Relaxed structures from a DFT study of Sb on W's site in WO3 (P21/c)

They can include metastable forms and reference structures, such as a clean host or a free molecule. Learned potentials proposed many of the starting structures, and made any amorphous part.

A periodic cell (O120SbW39, atomic moments summing to 0.8 μB), relaxed in r2SCAN:
160
Lattice="5.0934 -10.3897 7.7434 -10.3788 -5.1948 -7.7494 5.4774 -10.3897 -7.7316" pbc="T T T"
Sb -3.645 -14.359 -13.58
O -1.04 -16.555 -11.563
O -3.701 -14.686 -11.618
O -6.295 -11.382 -11.565
O 0.01 -18.396 -9.899
O -2.59 -17.992 -9.933
W -3.74 -14.189 -9.877
W 1.547 -14.19 -9.949
O -5.264 -13.206 -9.907
O 0.009 -13.197 -9.918
O -2.594 -12.803 -9.94
W -1.063 -21.981 -9.391
O -2.224 -20.59 -9.441
W -1.056 -16.798 -9.399
O -4.829 -15.794 -9.393
O 0.457 -15.793 -9.429
O -2.226 -15.4 -9.421
W -6.36 -11.591 -9.407
W -1.048 -11.594 -9.403
O -4.832 -10.602 -9.425
O -7.514 -10.197 -9.44
O -2.229 -10.21 -9.445
O 1.521 -19.16 -7.778
O -3.759 -13.954 -7.802
O 1.513 -13.956 -7.794
O -3.787 -8.768 -7.8
O -1.163 -22.378 -7.682
O -1.12 -17.195 -7.688
O -6.425 -12.015 -7.703
O -1.15 -12.01 -7.7
O 4.149 -12.027 -7.698
O -6.405 -6.845 -7.712
O -0.077 -20.561 -6.053
W 1.448 -19.578 -6.072
O 5.214 -15.385 -6.053
W -3.839 -14.372 -6.079
W 1.472 -14.332 -6.077
O -5.379 -10.179 -6.064
O -0.103 -10.161 -6.074
O 5.122 -10.181 -6.088
W 1.435 -9.189 -6.079
W -3.876 -9.145 -6.083
O -7.956 -5.469 -6.129
O -5.346 -4.994 -6.062
O 2.609 -20.98 -6.037
O 2.619 -15.753 -6.038
O -2.667 -15.748 -6.048
O -0.055 -15.363 -6.041
O 2.577 -10.58 -6.031
O -2.695 -10.548 -6.033
O 0.381 -23.127 -5.599
O -2.309 -18.343 -5.556
O 0.378 -17.967 -5.552
O 2.959 -13.142 -5.569
O -4.922 -12.774 -5.592
O 0.342 -12.761 -5.581
O -4.936 -7.572 -5.592
O 0.368 -7.572 -5.56
O 3.018 -23.6 -5.499
W -1.195 -22.156 -5.539
O 2.967 -18.371 -5.54
W -1.134 -16.953 -5.528
W 4.112 -16.966 -5.522
O -2.338 -13.156 -5.542
O 5.657 -12.794 -5.543
W -6.45 -11.775 -5.534
W -1.185 -11.753 -5.532
W 4.17 -11.735 -5.527
O -7.588 -8.033 -5.529
O -2.326 -7.965 -5.548
O 2.959 -7.975 -5.539
W -6.513 -6.568 -5.542
W -1.161 -6.582 -5.526
O 1.402 -19.812 -3.914
O -3.909 -14.612 -3.932
O 1.408 -14.593 -3.913
O 6.672 -14.622 -3.9
O -3.905 -9.404 -3.917
O 1.383 -9.411 -3.917
O -3.887 -4.216 -3.925
O 4.089 -21.749 -3.819
O 4.077 -16.559 -3.812
O -1.21 -16.543 -3.818
O -6.469 -11.393 -3.816
O 4.095 -11.371 -3.806
O -1.202 -11.347 -3.823
O -1.207 -6.164 -3.817
W 1.357 -19.395 -2.207
W 6.647 -19.384 -2.196
O -0.181 -18.395 -2.191
O 5.116 -18.389 -2.164
O -2.787 -17.983 -2.192
O 2.509 -18 -2.187
O 7.808 -17.995 -2.19
W -3.906 -14.214 -2.219
W 1.355 -14.192 -2.205
W 6.634 -14.192 -2.197
O -0.178 -13.199 -2.175
O 5.103 -13.199 -2.16
O -2.761 -12.806 -2.241
O 2.506 -12.796 -2.182
W -3.93 -8.999 -2.21
W 1.346 -9.002 -2.209
O -0.179 -8.001 -2.171
O -2.778 -7.604 -2.196
O 2.507 -7.607 -2.192
W 1.344 -3.797 -2.203
O -0.187 -2.812 -2.184
O -2.782 -2.404 -2.209
O -5.434 -13.213 -2.086
O 5.557 -20.985 -1.661
O 8.152 -20.591 -1.681
W -1.242 -16.811 -1.666
W 4.035 -16.794 -1.652
O -5.015 -15.803 -1.692
O 0.262 -15.793 -1.678
O 5.552 -15.791 -1.658
O -2.422 -15.39 -1.665
O 2.863 -15.405 -1.689
W -1.256 -11.605 -1.668
W 4.027 -11.599 -1.655
O -5.019 -10.597 -1.673
O 0.263 -10.598 -1.676
O -2.426 -10.212 -1.701
O 2.862 -10.203 -1.695
W -1.255 -6.4 -1.662
O 0.267 -5.4 -1.673
O -2.423 -5.006 -1.698
O -3.862 -13.924 -0.059
O 6.612 -19.152 -0.042
O 1.32 -13.961 -0.049
O 6.618 -13.957 -0.037
O -1.331 -12.017 0.04
O 1.316 -8.763 -0.044
O -1.329 -6.815 0.044
O 1.327 -3.574 -0.038
O 3.962 -17.208 0.054
O 3.951 -12.012 0.053
O 2.436 -15.755 1.691
O 7.711 -15.75 1.729
O 5.035 -15.368 1.69
W 1.249 -14.382 1.659
W 6.536 -14.344 1.676
O 2.414 -10.569 1.696
O -0.269 -10.181 1.684
O 5.022 -10.174 1.666
W 1.253 -9.163 1.665
O 2.408 -5.406 1.705
W 1.255 -3.992 1.669
O 2.783 -13.171 2.202
O 0.192 -12.763 2.168
O 5.465 -12.761 2.179
W -1.335 -11.769 2.204
W 3.919 -11.772 2.21
O 2.777 -7.987 2.199
O 0.17 -7.58 2.174
O 6.495 -14.599 3.833
O 1.204 -9.415 3.829
O 3.886 -11.348 3.914
W 3.84 -11.597 6.08

A periodic cell (O120SbW39, charge +2, atomic moments summing to 0.9 μB), relaxed in r2SCAN:
160
Lattice="5.0934 -10.3897 7.7434 -10.3788 -5.1948 -7.7494 5.4774 -10.3897 -7.7316" pbc="T T T"
Sb -3.496 -14.586 -13.361
O -1.08 -16.537 -11.583
O -6.258 -11.41 -11.622
O -3.675 -14.851 -11.49
O 0.02 -18.398 -9.924
O -2.586 -17.984 -9.909
W 1.535 -14.197 -9.943
O -5.253 -13.207 -9.918
O 0.014 -13.191 -9.917
O -2.586 -12.818 -9.945
W -3.743 -14.176 -9.765
O -2.226 -20.582 -9.472
O -4.84 -10.594 -9.45
O -7.52 -10.198 -9.505
W -1.079 -21.971 -9.406
W -1.061 -16.806 -9.382
O 0.461 -15.794 -9.444
W -6.37 -11.58 -9.432
W -1.049 -11.585 -9.385
O -2.239 -10.22 -9.421
O -4.854 -15.782 -9.301
O -2.213 -15.407 -9.334
O 1.509 -19.173 -7.762
O -3.751 -13.895 -7.802
O 1.487 -13.937 -7.772
O -3.81 -8.772 -7.792
O -1.234 -22.314 -7.673
O -1.077 -17.225 -7.677
O -6.429 -11.983 -7.723
O -1.133 -12.016 -7.685
O 4.152 -12.005 -7.666
O -6.326 -6.894 -7.721
O 0.944 -23.484 -6.998
O -7.884 -5.541 -6.322
O -0.077 -20.59 -6.058
W 1.46 -19.597 -6.06
O -2.68 -15.762 -6.09
W -3.847 -14.391 -6.084
W 1.409 -14.284 -6.056
O -2.689 -10.573 -6.052
O 5.197 -10.154 -6.055
W -3.858 -9.163 -6.08
W 1.447 -9.197 -6.073
O 2.603 -21.008 -6.034
O 2.591 -15.744 -6.032
O -0.062 -15.367 -6.034
O 5.203 -15.372 -6.039
O 2.618 -10.569 -6.036
O -5.374 -10.175 -6.041
O -0.087 -10.175 -6.033
O -5.334 -5.004 -6.048
O 0.409 -23.164 -5.786
W -1.438 -21.973 -5.613
O -2.323 -18.365 -5.577
O 2.971 -18.375 -5.552
O -4.908 -12.767 -5.601
O -2.294 -7.992 -5.565
O 2.993 -7.982 -5.566
O 0.401 -7.555 -5.554
O 0.372 -17.987 -5.522
W -1.138 -16.984 -5.531
W 4.014 -16.89 -5.529
O -2.326 -13.178 -5.544
O 2.975 -13.147 -5.55
O 5.675 -12.777 -5.534
O 0.35 -12.748 -5.542
W -6.441 -11.785 -5.543
W -1.214 -11.753 -5.511
W 4.17 -11.751 -5.498
O -7.557 -8.049 -5.54
O -4.879 -7.576 -5.533
W -6.449 -6.621 -5.54
W -1.145 -6.597 -5.528
O 3.008 -23.652 -5.413
O -3.918 -14.645 -3.992
O 1.421 -19.819 -3.916
O 1.406 -14.591 -3.907
O 6.666 -14.587 -3.901
O -3.867 -9.425 -3.913
O 1.396 -9.415 -3.916
O -3.878 -4.211 -3.917
O 4.084 -21.747 -3.81
O -1.258 -16.542 -3.832
O 4.027 -16.535 -3.816
O -6.472 -11.428 -3.82
O -1.272 -11.381 -3.798
O 4.101 -11.357 -3.785
O -1.216 -6.176 -3.822
W -3.949 -14.276 -2.292
W 1.346 -19.388 -2.212
W 6.627 -19.371 -2.192
O -0.174 -18.378 -2.226
O 5.11 -18.37 -2.175
O -2.786 -17.989 -2.175
O 2.515 -18.005 -2.165
O 7.808 -17.998 -2.179
W 1.345 -14.184 -2.199
W 6.615 -14.176 -2.197
O -0.189 -13.192 -2.173
O 2.498 -12.792 -2.179
W -3.928 -9.004 -2.21
W 1.339 -9 -2.212
O -0.179 -7.994 -2.181
O -2.772 -7.614 -2.175
O 2.509 -7.612 -2.198
W 1.319 -3.78 -2.205
O -0.188 -2.767 -2.161
O -2.775 -2.399 -2.175
O -5.426 -13.234 -2.059
O 5.097 -13.175 -2.148
O -2.808 -12.883 -2.08
O 5.553 -20.978 -1.661
W -1.259 -16.805 -1.657
O 0.234 -15.773 -1.693
O 5.543 -15.776 -1.681
O 2.847 -15.402 -1.667
O -5.031 -10.606 -1.68
O 0.232 -10.597 -1.67
O -2.449 -10.243 -1.666
O 2.836 -10.2 -1.664
W -1.259 -6.394 -1.662
O 0.264 -5.387 -1.698
O -2.424 -5.003 -1.685
O 8.136 -20.582 -1.645
W 4.022 -16.782 -1.641
O -5.018 -15.759 -1.615
O -2.478 -15.411 -1.605
W -1.267 -11.619 -1.627
W 4.006 -11.589 -1.619
O 6.587 -19.158 -0.035
O 1.322 -13.957 -0.033
O 6.57 -13.929 -0.03
O 1.258 -8.734 -0.034
O -1.317 -6.799 0.047
O 1.329 -3.592 -0.037
O 3.987 -17.196 0.064
O -1.324 -12.037 0.086
O 3.889 -12.019 0.081
O 5.004 -10.145 1.637
O 2.435 -15.773 1.686
O 4.982 -15.311 1.702
W 1.264 -14.402 1.667
W 6.355 -14.136 1.701
O 2.353 -10.549 1.716
O -0.286 -10.178 1.715
W 1.147 -9.032 1.686
O 2.402 -5.412 1.72
W 1.258 -4.001 1.671
O 7.567 -15.724 1.806
O 0.187 -12.77 2.192
O 5.431 -12.64 2.153
W -1.322 -11.781 2.222
W 3.736 -11.652 2.216
O 2.78 -8 2.163
O 0.154 -7.535 2.179
O 2.78 -13.169 2.256
O 6.435 -14.519 3.815
O 1.2 -9.394 3.831
O 3.852 -11.278 3.928
W 3.803 -11.59 6.115

A periodic cell (O120SbW39, charge -2, atomic moments summing to 1 μB), relaxed in r2SCAN:
160
Lattice="5.0934 -10.3897 7.7434 -10.3788 -5.1948 -7.7494 5.4774 -10.3897 -7.7316" pbc="T T T"
Sb -3.646 -14.327 -13.74
O -3.699 -14.63 -11.684
O -1.037 -16.58 -11.576
O -6.33 -11.371 -11.574
W 1.544 -14.248 -9.95
O 0.037 -18.373 -9.889
O -2.584 -18.009 -9.939
W -3.74 -14.253 -9.937
O -5.241 -13.188 -9.908
O 0.025 -13.186 -9.912
O -2.595 -12.818 -9.916
O -2.244 -15.408 -9.461
O -2.241 -10.223 -9.452
W -1.076 -22.044 -9.409
O -2.25 -20.597 -9.433
W -1.081 -16.853 -9.416
O -4.853 -15.775 -9.448
O 0.419 -15.779 -9.442
W -6.379 -11.655 -9.409
W -1.08 -11.651 -9.404
O -4.863 -10.59 -9.446
O -7.528 -10.217 -9.43
O 1.52 -19.164 -7.78
O 1.501 -13.971 -7.794
O -3.782 -8.78 -7.802
O -1.146 -22.411 -7.692
O -1.148 -17.193 -7.693
O -3.776 -13.997 -7.742
O 4.133 -12.055 -7.692
O -6.412 -12.039 -7.696
O -1.161 -12.021 -7.69
O -6.412 -6.867 -7.708
O -0.085 -20.568 -6.063
W 1.443 -19.581 -6.075
O 5.191 -15.383 -6.064
W 1.47 -14.327 -6.075
O -5.39 -10.182 -6.079
O -0.111 -10.159 -6.077
O 5.119 -10.197 -6.079
W 1.433 -9.194 -6.08
W -3.888 -9.136 -6.086
O -7.975 -5.493 -6.084
O -5.356 -5.004 -6.07
O 2.605 -20.985 -6.05
O -2.684 -15.769 -5.995
O 2.596 -15.772 -6.043
O -0.071 -15.368 -6.034
W -3.846 -14.378 -6.016
O -2.704 -10.557 -6.026
O 2.564 -10.595 -6.039
O 0.367 -23.128 -5.559
O -2.31 -18.358 -5.563
O 0.377 -17.977 -5.573
O 2.948 -13.163 -5.579
O 0.331 -12.763 -5.588
O -2.322 -7.974 -5.556
O 2.955 -7.983 -5.551
O -4.933 -7.584 -5.604
O 0.369 -7.572 -5.561
W -6.537 -6.573 -5.56
O 3.015 -23.6 -5.549
W -1.191 -22.163 -5.541
O 2.966 -18.383 -5.547
W -1.136 -16.951 -5.532
W 4.104 -16.967 -5.533
O -2.342 -13.158 -5.514
O -4.933 -12.767 -5.537
O 5.65 -12.806 -5.539
W -6.456 -11.771 -5.538
W -1.199 -11.748 -5.531
W 4.173 -11.737 -5.541
O -7.588 -8.064 -5.537
W -1.161 -6.583 -5.535
O 1.404 -19.828 -3.931
O 6.672 -14.651 -3.914
O 1.402 -14.601 -3.915
O -3.909 -9.417 -3.924
O 1.383 -9.419 -3.929
O -3.896 -4.236 -3.937
O 4.068 -21.766 -3.828
O -1.188 -16.579 -3.82
O 4.063 -16.566 -3.823
O -3.89 -14.589 -3.839
O 4.072 -11.388 -3.82
O -6.536 -11.333 -3.84
O -1.197 -11.334 -3.825
O -1.216 -6.166 -3.828
W 1.349 -19.449 -2.213
W 6.645 -19.44 -2.193
O -0.151 -18.39 -2.195
O 5.127 -18.38 -2.163
O -2.776 -18.008 -2.19
O 2.511 -18.015 -2.181
O 7.785 -17.998 -2.177
W 1.353 -14.252 -2.196
W 6.648 -14.261 -2.201
O -0.147 -13.173 -2.167
O 5.135 -13.182 -2.156
O -5.464 -13.147 -2.199
O -2.755 -12.771 -2.197
O 2.515 -12.813 -2.156
W -3.925 -9.053 -2.208
W 1.35 -9.066 -2.208
O -0.148 -7.976 -2.169
O -2.775 -7.608 -2.197
O 2.516 -7.619 -2.177
W 1.352 -3.855 -2.203
O -0.162 -2.799 -2.183
O -2.791 -2.426 -2.203
W -3.934 -14.21 -2.083
O 5.515 -20.975 -1.678
O 8.128 -20.609 -1.689
W 4.011 -16.851 -1.662
W -1.271 -16.845 -1.673
O -5.075 -15.79 -1.695
O 0.249 -15.785 -1.687
O 5.514 -15.779 -1.679
O -2.402 -15.419 -1.708
O 2.856 -15.415 -1.698
W -1.28 -11.653 -1.677
W 4.014 -11.661 -1.668
O -5.057 -10.571 -1.692
O 0.244 -10.569 -1.69
O -2.424 -10.196 -1.703
O 2.861 -10.214 -1.715
W -1.275 -6.455 -1.674
O 0.233 -5.382 -1.684
O -2.436 -5.018 -1.709
O -3.957 -13.938 -0.13
O 6.605 -19.162 -0.043
O 1.313 -13.971 -0.045
O 6.606 -13.952 -0.036
O -1.315 -12.01 0.044
O 1.324 -8.768 -0.04
O -1.339 -6.829 0.042
O 1.315 -3.567 -0.041
O 3.96 -17.219 0.056
O 3.973 -11.998 0.057
O 2.425 -15.769 1.683
O 7.702 -15.764 1.697
O 5.026 -15.368 1.686
W 1.241 -14.391 1.661
W 6.541 -14.35 1.671
O 2.401 -10.582 1.692
O -0.276 -10.178 1.688
O 5 -10.17 1.737
W 1.256 -9.166 1.668
O 2.381 -5.429 1.657
W 1.251 -4.004 1.659
O 2.777 -13.183 2.184
O 0.189 -12.769 2.17
O 5.46 -12.768 2.191
W -1.34 -11.771 2.194
W 3.917 -11.778 2.215
O 2.773 -7.995 2.201
O 0.165 -7.578 2.167
O 6.501 -14.623 3.825
O 1.2 -9.425 3.821
O 3.849 -11.379 3.921
W 3.82 -11.653 6.074

A periodic cell (O48SbW15, charge -1), relaxed in r2SCAN:
64
Lattice="0 -10.3897 0 10.5708 0 0.0118 5.0934 -5.1948 7.7434" pbc="T T T"
O 4.064 -6.755 0.041
O 9.294 -6.761 0.038
O 4.035 -1.608 0.03
O 9.299 -1.617 0.054
O 2.391 -10.71 1.643
O 7.64 -10.597 1.717
W 6.557 -8.97 1.706
O 2.368 -5.427 1.706
O 7.671 -5.404 1.733
W 6.569 -3.917 1.745
W 1.286 -3.769 1.711
O 10.248 -10.179 1.769
O 5.029 -10.141 1.773
Sb 1.296 -9.106 1.759
O 5.008 -4.972 1.84
O 10.306 -4.968 1.777
O 2.886 -8.045 2.094
O 8.104 -7.99 2.086
O 2.815 -2.839 2.112
O 8.073 -2.794 2.124
W 3.957 -11.614 2.178
W 9.126 -11.61 2.172
O 5.468 -7.552 2.163
O 10.76 -7.546 2.209
W 9.28 -6.455 2.188
W 3.828 -6.448 2.172
O 5.429 -2.377 2.19
O 10.719 -2.39 2.167
O 6.579 -9.381 3.835
O 11.868 -9.377 3.822
O 11.86 -4.204 3.84
O 9.113 -11.399 3.927
O 3.801 -11.338 3.912
O 3.788 -6.241 3.924
O 9.12 -6.193 3.92
O 6.583 -4.133 3.922
O 4.879 -13.155 5.497
O 10.206 -7.993 5.53
O 10.252 -13.207 5.593
W 6.527 -9.245 5.59
W 11.629 -9.089 5.575
O 4.951 -8.031 5.6
O 7.555 -7.558 5.648
W 11.801 -4.054 5.594
O 7.583 -12.723 5.676
O 12.839 -12.745 5.655
O 12.839 -7.564 5.684
W 6.299 -3.875 5.681
O 10.688 -10.608 5.942
W 9.114 -11.834 6.027
O 5.385 -10.629 5.957
O 8.063 -10.137 6.034
W 14.411 -6.645 6.047
O 5.34 -5.439 5.958
O 10.663 -5.434 5.964
O 13.319 -4.965 6.049
W 14.247 -11.649 6.053
O 13.302 -10.1 6.085
W 8.959 -6.452 6.057
O 8.028 -4.931 6.094
O 6.327 -13.956 7.613
O 11.646 -13.991 7.696
O 6.38 -8.802 7.698
O 11.608 -8.831 7.741

A periodic cell (O120SbW39, charge +2, atomic moments summing to 0.9 μB), relaxed in r2SCAN:
160
Lattice="5.0934 -10.3897 7.7434 -10.3788 -5.1948 -7.7494 5.4774 -10.3897 -7.7316" pbc="T T T"
Sb -3.399 -14.213 -13.321
O -1.008 -16.556 -11.554
O -3.798 -14.826 -11.555
O -6.27 -11.338 -11.557
O -2.571 -12.838 -10.002
O 0.037 -18.402 -9.893
O -2.57 -18.019 -9.948
W 1.539 -14.217 -9.933
O -5.244 -13.192 -9.888
O 0.023 -13.192 -9.902
W -3.739 -14.179 -9.799
O -2.234 -10.237 -9.453
W -1.046 -21.995 -9.391
O -2.223 -20.621 -9.445
W -1.061 -16.826 -9.388
O 0.45 -15.795 -9.393
O -2.233 -15.431 -9.401
W -6.368 -11.577 -9.399
W -1.021 -11.583 -9.393
O -4.838 -10.591 -9.394
O -7.524 -10.201 -9.442
O -4.861 -15.797 -9.348
O 0.482 -10.584 -9.34
O 1.571 -19.181 -7.776
O 1.536 -13.978 -7.763
O -3.734 -13.937 -7.812
O -3.738 -8.754 -7.79
O -1.102 -22.422 -7.684
O -1.153 -17.266 -7.69
O -6.452 -12.014 -7.7
O -1.156 -12.031 -7.7
O 4.153 -11.977 -7.661
O -6.456 -6.825 -7.694
O 0.37 -25.186 -7.127
O -0.146 -15.416 -6.153
O -0.021 -20.594 -6.072
W 1.492 -19.572 -6.069
O -2.698 -15.794 -6.066
W 1.364 -14.455 -6.078
W -3.843 -14.405 -6.08
O 0.07 -10.269 -6.098
O -5.342 -10.177 -6.101
W -3.825 -9.14 -6.083
W 1.457 -9.119 -6.071
O -7.978 -5.415 -6.081
O 2.655 -20.988 -5.997
O 2.561 -15.815 -6.021
O 5.179 -15.334 -6.047
O -2.62 -10.525 -6.034
O 2.845 -10.484 -6.044
O 5.647 -12.66 -5.656
O 0.379 -17.987 -5.572
O -2.329 -13.173 -5.567
O -4.925 -12.776 -5.605
O 0.356 -12.827 -5.568
O -4.936 -7.572 -5.606
O 0.377 -7.619 -5.612
O 0.446 -23.145 -5.474
W -1.155 -22.128 -5.519
O -2.314 -18.403 -5.507
O 3.001 -18.385 -5.536
W -1.164 -17.023 -5.53
W 4.143 -16.962 -5.523
W 3.973 -11.912 -5.516
W -1.166 -11.796 -5.539
W -6.403 -11.714 -5.547
O -7.617 -7.987 -5.521
O -2.32 -7.965 -5.516
O 3.006 -7.955 -5.508
W -6.494 -6.568 -5.532
W -1.191 -6.554 -5.543
O 3.222 -23.55 -5.385
O 2.939 -13.31 -5.394
O -3.879 -14.614 -4.005
O 1.387 -19.812 -3.914
O 1.294 -14.681 -3.921
O 6.637 -14.584 -3.92
O -3.909 -9.417 -3.934
O 1.411 -9.434 -3.934
O -3.902 -4.207 -3.912
O 4.224 -21.645 -3.793
O -1.2 -16.553 -3.839
O 4.094 -16.567 -3.812
O -1.198 -11.398 -3.83
O 4.102 -11.387 -3.836
O -6.439 -11.34 -3.837
O -1.153 -6.173 -3.836
W -3.947 -14.241 -2.293
W 1.348 -19.398 -2.208
W 6.652 -19.375 -2.207
O -0.178 -18.388 -2.168
O 5.119 -18.397 -2.151
O -2.789 -18.005 -2.217
O 2.521 -18.02 -2.199
O 7.814 -17.993 -2.215
W 1.335 -14.225 -2.222
W 6.636 -14.207 -2.205
O -5.461 -13.227 -2.196
O -0.186 -13.205 -2.155
O 2.506 -12.846 -2.248
W -3.914 -9.017 -2.224
W 1.372 -9.007 -2.23
O -0.153 -8.008 -2.17
O -2.75 -7.627 -2.215
O 2.536 -7.616 -2.232
W 1.328 -3.808 -2.215
O -0.2 -2.827 -2.16
O -2.775 -2.416 -2.169
O 5.117 -13.205 -2.14
O -2.804 -12.854 -2.111
O -5.021 -15.825 -1.777
O 8.165 -20.592 -1.693
W -1.275 -16.812 -1.653
W 4.027 -16.802 -1.656
O 5.545 -15.796 -1.663
O -2.464 -15.416 -1.695
O 2.843 -15.426 -1.712
W 4.019 -11.619 -1.66
O -5.006 -10.609 -1.674
O 0.259 -10.587 -1.671
O -2.424 -10.238 -1.725
O 2.845 -10.234 -1.716
W -1.245 -6.419 -1.657
O 0.272 -5.413 -1.669
O -2.417 -5.029 -1.72
O 0.23 -15.794 -1.647
W -1.235 -11.613 -1.646
O 1.4 -8.729 -0.054
O 1.33 -3.577 -0.051
O 6.678 -19.135 -0.035
O -4.115 -14.079 -0.001
O 1.344 -13.977 -0.046
O 6.652 -13.982 -0.035
O 3.902 -12.042 0.042
O 3.941 -17.212 0.052
O -1.298 -11.988 0.07
O -1.328 -6.812 0.052
O 5.018 -10.179 1.631
O 2.434 -15.765 1.733
O 7.748 -15.769 1.735
O -0.258 -15.356 1.684
O 5.049 -15.404 1.652
W 1.236 -14.353 1.662
W 6.538 -14.373 1.669
O 2.427 -10.568 1.697
O -0.234 -10.086 1.661
W 1.371 -9.092 1.656
O 2.4 -5.361 1.718
W 1.241 -3.955 1.661
O 5.485 -12.774 2.138
O 2.816 -13.208 2.21
O 0.291 -12.692 2.152
W 3.926 -11.803 2.196
W -1.191 -11.605 2.223
O 2.798 -7.956 2.223
O 0.205 -7.542 2.156
O 6.456 -14.617 3.821
O 1.2 -9.415 3.823
O 3.891 -11.384 3.9
W 3.814 -11.613 6.081

A periodic cell (O48SbW15, charge +2, net moment 1 μB), relaxed in HSE06:
64
Lattice="0 -10.3897 0 10.5708 0 0.0118 5.0934 -5.1948 7.7434" pbc="T T T"
O 9.223 -6.789 0.033
O 9.236 -1.558 0.037
O 3.912 -6.791 0.084
O 0.771 -7.865 0.766
O 2.507 -10.629 1.362
W 6.581 -9.237 1.639
O 7.615 -5.32 1.641
O 10.348 -5.077 1.646
W 1.278 -4.054 1.643
O 5.078 -10.223 1.672
O 10.352 -10.214 1.74
O 5.06 -4.963 1.703
W 6.435 -3.768 1.673
O 7.772 -10.573 1.795
O 2.47 -5.408 1.806
O 10.761 -7.599 1.956
W 3.831 -11.73 2.15
O 8.079 -7.956 2.13
O 5.486 -7.6 2.058
W 8.946 -6.391 2.096
O 2.785 -2.789 2.141
O 8.045 -2.785 2.095
O 10.746 -2.47 2.082
W 9.295 -11.778 2.209
Sb 11.982 -9.347 2.162
W 4.006 -6.594 2.216
O 5.446 -2.326 2.191
O 2.818 -8.035 2.342
O 6.514 -4.215 3.73
O 3.756 -11.309 3.834
O 6.461 -9.352 3.798
O 9.135 -6.16 3.813
O 11.735 -4.18 3.809
O 9.24 -11.539 3.926
O 4.064 -6.218 3.916
O 11.81 -9.655 3.999
W 6.437 -3.842 5.41
O 12.953 -12.864 5.525
W 6.535 -9.07 5.508
O 10.277 -7.95 5.483
O 7.691 -7.692 5.53
W 11.808 -3.867 5.518
O 4.983 -13.175 5.559
O 12.962 -7.68 5.561
O 10.277 -13.178 5.685
O 7.621 -12.944 5.693
W 11.742 -8.947 5.701
O 5.019 -7.948 5.67
O 7.88 -10.359 5.905
O 13.215 -5.125 5.905
O 5.261 -10.558 5.975
W 9.102 -6.396 6.045
O 10.569 -5.364 5.977
W 9.19 -11.679 6.116
W 14.373 -11.596 6.072
O 13.162 -10.271 6.135
W 14.523 -6.432 6.091
O 7.852 -5.088 6.06
O 10.546 -10.528 6.159
O 5.349 -5.27 6.178
O 11.794 -14.105 7.676
O 6.508 -8.919 7.686
O 11.623 -8.676 7.672
O 9.15 -6.853 7.721

A periodic cell (O48SbW15, charge +1), relaxed in HSE06:
64
Lattice="0 -10.3897 0 10.5708 0 0.0118 5.0934 -5.1948 7.7434" pbc="T T T"
O 3.913 -6.706 0.119
O 9.185 -1.515 0.056
O 2.101 -9.41 0.384
O 2.233 -10.612 1.312
W 1.208 -3.941 1.648
O 4.915 -10.121 1.686
W 6.47 -9.14 1.656
O 7.711 -5.313 1.668
O 10.289 -4.959 1.714
W 6.573 -3.904 1.659
O 7.612 -10.514 1.769
O 10.177 -10.11 1.792
O 2.434 -5.269 1.787
O 5.062 -4.934 1.75
O 10.743 -7.466 2.007
W 3.936 -11.735 2.138
Sb 11.762 -9.05 2.086
O 8.009 -7.922 2.095
O 5.417 -7.533 2.145
W 9.143 -6.534 2.141
O 7.955 -2.691 2.108
O 2.665 -2.63 2.07
O 10.641 -2.374 2.145
W 9.217 -11.66 2.236
O 5.384 -2.369 2.171
W 3.93 -6.494 2.262
O 2.76 -7.886 2.397
O 3.808 -11.377 3.849
O 6.422 -9.307 3.81
O 6.525 -4.173 3.798
O 11.731 -4.094 3.823
O 11.824 -9.569 3.92
O 9.18 -6.267 3.852
O 9.102 -11.445 3.958
O 3.969 -6.087 3.96
W 6.414 -8.971 5.522
O 10.273 -8.043 5.52
W 6.634 -4.017 5.511
W 11.695 -3.763 5.529
O 10.195 -13.152 5.638
O 12.914 -12.817 5.579
O 4.937 -7.913 5.618
O 7.66 -7.689 5.587
O 12.928 -7.643 5.576
O 5.018 -13.241 5.705
W 11.922 -9.11 5.689
O 7.6 -12.929 5.782
O 7.966 -5.187 5.824
W 3.975 -11.797 6.019
O 5.273 -10.56 5.952
O 7.84 -10.287 5.998
W 9.293 -6.594 6.009
O 10.627 -5.387 5.964
O 13.187 -5.022 5.997
W 9.085 -11.578 6.148
O 10.554 -10.555 6.1
O 13.21 -10.271 6.054
W 14.404 -6.341 6.11
O 5.341 -5.317 6.16
O 11.641 -14.004 7.692
O 14.356 -11.958 7.748
O 6.362 -8.829 7.678
O 11.663 -8.759 7.669
O 9.178 -6.816 7.731

A periodic cell (O48SbW15, net moment 1 μB), relaxed in HSE06:
64
Lattice="0 -10.3897 0 10.5708 0 0.0118 5.0934 -5.1948 7.7434" pbc="T T T"
O 3.985 -6.748 0.021
O 9.197 -6.713 0.043
O 3.958 -1.578 0.018
O 9.268 -1.571 0.017
W 1.253 -4.019 1.647
O 2.44 -10.614 1.698
O 7.715 -10.556 1.738
O 5.039 -10.207 1.719
O 10.27 -10.2 1.692
W 6.53 -9.212 1.651
O 2.44 -5.379 1.722
O 5.063 -4.997 1.732
O 10.321 -5.003 1.722
W 6.548 -3.879 1.667
O 7.715 -5.325 1.773
Sb 1.26 -9.108 1.909
O 2.819 -7.965 2.147
O 8.033 -7.958 2.15
O 5.467 -7.592 2.123
O 10.707 -7.543 2.089
O 8.036 -2.733 2.093
O 5.416 -2.396 2.069
O 10.738 -2.424 2.14
W 3.842 -11.758 2.187
W 9.291 -11.73 2.179
W 3.991 -6.553 2.185
W 9.142 -6.556 2.196
O 2.765 -2.808 2.156
O 6.489 -9.361 3.826
O 11.777 -4.185 3.837
O 6.47 -4.127 3.809
O 3.89 -11.455 3.908
O 9.208 -11.431 3.896
O 11.766 -9.403 3.866
O 3.912 -6.223 3.9
O 9.151 -6.23 3.917
O 7.629 -12.81 5.541
W 6.457 -9 5.53
W 6.482 -3.793 5.514
W 11.752 -3.805 5.539
O 10.225 -13.196 5.606
O 12.911 -12.826 5.579
W 11.738 -8.978 5.609
O 4.926 -8.004 5.591
O 10.211 -7.997 5.61
O 7.603 -7.618 5.581
O 12.884 -7.621 5.589
O 4.953 -13.203 5.714
O 5.329 -10.585 6.013
O 10.629 -10.581 6.019
O 7.94 -10.244 5.974
O 13.224 -10.224 5.982
O 5.351 -5.38 6.008
O 10.605 -5.39 6.018
O 13.224 -5.053 5.988
O 7.921 -5.017 6.028
W 9.146 -11.601 6.058
W 14.412 -11.591 6.081
W 9.125 -6.4 6.068
W 14.448 -6.396 6.063
O 6.501 -13.961 7.679
O 11.698 -14.044 7.687
O 6.415 -8.848 7.685
O 11.698 -8.834 7.67
